Relaxed structures: MgZn2O3

Hydrostatic pressure was applied to MgZn2O3. The atoms and the lattice relaxed at each pressure.

MgZn2O3 (P3m1), relaxed in SCAN+rVV10 (VASP):
{"group": "P3m1", "cell": {"a": 3.217, "c": 7.835}, "sites": [["Mg", "1a", 0, 0, 0.9974], ["O", "1a", 0, 0, 0.2477], ["O", "1b", "1/3", "2/3", 0.584], ["O", "1c", "2/3", "1/3", 0.9199], ["Zn", "1b", "1/3", "2/3", 0.3326], ["Zn", "1c", "2/3", "1/3", 0.6684]]}

MgZn2O3 (P3m1), relaxed in vdW-DF-C09 (SIESTA):
{"group": "P3m1", "cell": {"a": 3.24, "c": 7.89}, "sites": [["Mg", "1a", 0, 0, 0.997], ["O", "1a", 0, 0, 0.2492], ["O", "1b", "1/3", "2/3", 0.5843], ["O", "1c", "2/3", "1/3", 0.9181], ["Zn", "1b", "1/3", "2/3", 0.3339], ["Zn", "1c", "2/3", "1/3", 0.6675]]}

MgZn2O3 (P3m1), at 5 GPa, relaxed in r2SCAN (VASP):
{"group": "P3m1", "cell": {"a": 3.194, "c": 7.784}, "sites": [["Mg", "1a", 0, 0, 0.9975], ["O", "1a", 0, 0, 0.2475], ["O", "1b", "1/3", "2/3", 0.584], ["O", "1c", "2/3", "1/3", 0.9198], ["Zn", "1b", "1/3", "2/3", 0.333], ["Zn", "1c", "2/3", "1/3", 0.6681]]}

MgZn2O3 (P3m1), at 5 GPa, relaxed in PBEsol (VASP):
{"group": "P3m1", "cell": {"a": 3.195, "c": 7.774}, "sites": [["Mg", "1a", 0, 0, 0.997], ["O", "1a", 0, 0, 0.2481], ["O", "1b", "1/3", "2/3", 0.5841], ["O", "1c", "2/3", "1/3", 0.9194], ["Zn", "1b", "1/3", "2/3", 0.333], ["Zn", "1c", "2/3", "1/3", 0.6682]]}

MgZn2O3 (P3m1), at 5 GPa, relaxed in SCAN+rVV10 (VASP):
{"group": "P3m1", "cell": {"a": 3.181, "c": 7.758}, "sites": [["Mg", "1a", 0, 0, 0.9973], ["O", "1a", 0, 0, 0.2473], ["O", "1b", "1/3", "2/3", 0.584], ["O", "1c", "2/3", "1/3", 0.9196], ["Zn", "1b", "1/3", "2/3", 0.3336], ["Zn", "1c", "2/3", "1/3", 0.6682]]}

MgZn2O3 (P3m1), at 5 GPa, relaxed in vdW-DF-C09 (SIESTA):
{"group": "P3m1", "cell": {"a": 3.205, "c": 7.795}, "sites": [["Mg", "1a", 0, 0, 0.9969], ["O", "1a", 0, 0, 0.2489], ["O", "1b", "1/3", "2/3", 0.5844], ["O", "1c", "2/3", "1/3", 0.9186], ["Zn", "1b", "1/3", "2/3", 0.3338], ["Zn", "1c", "2/3", "1/3", 0.6673]]}

MgZn2O3 (P3m1), at 10 GPa, relaxed in r2SCAN (VASP):
{"group": "P3m1", "cell": {"a": 3.164, "c": 7.708}, "sites": [["Mg", "1a", 0, 0, 0.9975], ["O", "1a", 0, 0, 0.2472], ["O", "1b", "1/3", "2/3", 0.5839], ["O", "1c", "2/3", "1/3", 0.9202], ["Zn", "1b", "1/3", "2/3", 0.3328], ["Zn", "1c", "2/3", "1/3", 0.6684]]}

MgZn2O3 (P3m1), at 10 GPa, relaxed in PBEsol (VASP):
{"group": "P3m1", "cell": {"a": 3.165, "c": 7.693}, "sites": [["Mg", "1a", 0, 0, 0.997], ["O", "1a", 0, 0, 0.248], ["O", "1b", "1/3", "2/3", 0.5841], ["O", "1c", "2/3", "1/3", 0.9199], ["Zn", "1b", "1/3", "2/3", 0.3327], ["Zn", "1c", "2/3", "1/3", 0.6683]]}

MgZn2O3 (P3m1), at 10 GPa, relaxed in SCAN+rVV10 (VASP):
{"group": "P3m1", "cell": {"a": 3.151, "c": 7.689}, "sites": [["Mg", "1a", 0, 0, 0.9973], ["O", "1a", 0, 0, 0.2468], ["O", "1b", "1/3", "2/3", 0.5838], ["O", "1c", "2/3", "1/3", 0.9202], ["Zn", "1b", "1/3", "2/3", 0.3329], ["Zn", "1c", "2/3", "1/3", 0.669]]}

MgZn2O3 (P3m1), at 10 GPa, relaxed in vdW-DF-C09 (SIESTA):
{"group": "P3m1", "cell": {"a": 3.173, "c": 7.714}, "sites": [["Mg", "1a", 0, 0, 0.9969], ["O", "1a", 0, 0, 0.2485], ["O", "1b", "1/3", "2/3", 0.5843], ["O", "1c", "2/3", "1/3", 0.9192], ["Zn", "1b", "1/3", "2/3", 0.3332], ["Zn", "1c", "2/3", "1/3", 0.6679]]}

MgZn2O3 (P3m1), at 15 GPa, relaxed in r2SCAN (VASP):
{"group": "P3m1", "cell": {"a": 3.137, "c": 7.64}, "sites": [["Mg", "1a", 0, 0, 0.9974], ["O", "1a", 0, 0, 0.2469], ["O", "1b", "1/3", "2/3", 0.5839], ["O", "1c", "2/3", "1/3", 0.9207], ["Zn", "1b", "1/3", "2/3", 0.3324], ["Zn", "1c", "2/3", "1/3", 0.6687]]}

MgZn2O3 (P3m1), at 15 GPa, relaxed in PBEsol (VASP):
{"group": "P3m1", "cell": {"a": 3.138, "c": 7.621}, "sites": [["Mg", "1a", 0, 0, 0.9969], ["O", "1a", 0, 0, 0.2478], ["O", "1b", "1/3", "2/3", 0.5841], ["O", "1c", "2/3", "1/3", 0.9203], ["Zn", "1b", "1/3", "2/3", 0.3324], ["Zn", "1c", "2/3", "1/3", 0.6684]]}

MgZn2O3 (P3m1), at 15 GPa, relaxed in SCAN+rVV10 (VASP):
{"group": "P3m1", "cell": {"a": 3.13, "c": 7.606}, "sites": [["Mg", "1a", 0, 0, 0.9971], ["O", "1a", 0, 0, 0.2473], ["O", "1b", "1/3", "2/3", 0.5842], ["O", "1c", "2/3", "1/3", 0.9207], ["Zn", "1b", "1/3", "2/3", 0.3327], ["Zn", "1c", "2/3", "1/3", 0.6681]]}

MgZn2O3 (P3m1), at 15 GPa, relaxed in vdW-DF-C09 (SIESTA):
{"group": "P3m1", "cell": {"a": 3.15, "c": 7.625}, "sites": [["Mg", "1a", 0, 0, 0.9967], ["O", "1a", 0, 0, 0.2488], ["O", "1b", "1/3", "2/3", 0.5847], ["O", "1c", "2/3", "1/3", 0.9199], ["Zn", "1b", "1/3", "2/3", 0.3327], ["Zn", "1c", "2/3", "1/3", 0.6672]]}

MgZn2O3 (P3m1), at 20 GPa, relaxed in r2SCAN (VASP):
{"group": "P3m1", "cell": {"a": 3.114, "c": 7.578}, "sites": [["Mg", "1a", 0, 0, 0.9972], ["O", "1a", 0, 0, 0.2467], ["O", "1b", "1/3", "2/3", 0.5838], ["O", "1c", "2/3", "1/3", 0.9212], ["Zn", "1b", "1/3", "2/3", 0.332], ["Zn", "1c", "2/3", "1/3", 0.6691]]}

MgZn2O3 (P3m1), at 20 GPa, relaxed in PBEsol (VASP):
{"group": "P3m1", "cell": {"a": 3.114, "c": 7.554}, "sites": [["Mg", "1a", 0, 0, 0.9968], ["O", "1a", 0, 0, 0.2477], ["O", "1b", "1/3", "2/3", 0.5842], ["O", "1c", "2/3", "1/3", 0.9208], ["Zn", "1b", "1/3", "2/3", 0.332], ["Zn", "1c", "2/3", "1/3", 0.6685]]}

MgZn2O3 (P3m1), at 20 GPa, relaxed in SCAN+rVV10 (VASP):
{"group": "P3m1", "cell": {"a": 3.11, "c": 7.531}, "sites": [["Mg", "1a", 0, 0, 0.997], ["O", "1a", 0, 0, 0.2477], ["O", "1b", "1/3", "2/3", 0.5847], ["O", "1c", "2/3", "1/3", 0.9213], ["Zn", "1b", "1/3", "2/3", 0.3319], ["Zn", "1c", "2/3", "1/3", 0.6674]]}

MgZn2O3 (P3m1), at 20 GPa, relaxed in vdW-DF-C09 (SIESTA):
{"group": "P3m1", "cell": {"a": 3.121, "c": 7.571}, "sites": [["Mg", "1a", 0, 0, 0.9968], ["O", "1a", 0, 0, 0.2483], ["O", "1b", "1/3", "2/3", 0.5843], ["O", "1c", "2/3", "1/3", 0.9203], ["Zn", "1b", "1/3", "2/3", 0.3324], ["Zn", "1c", "2/3", "1/3", 0.6679]]}
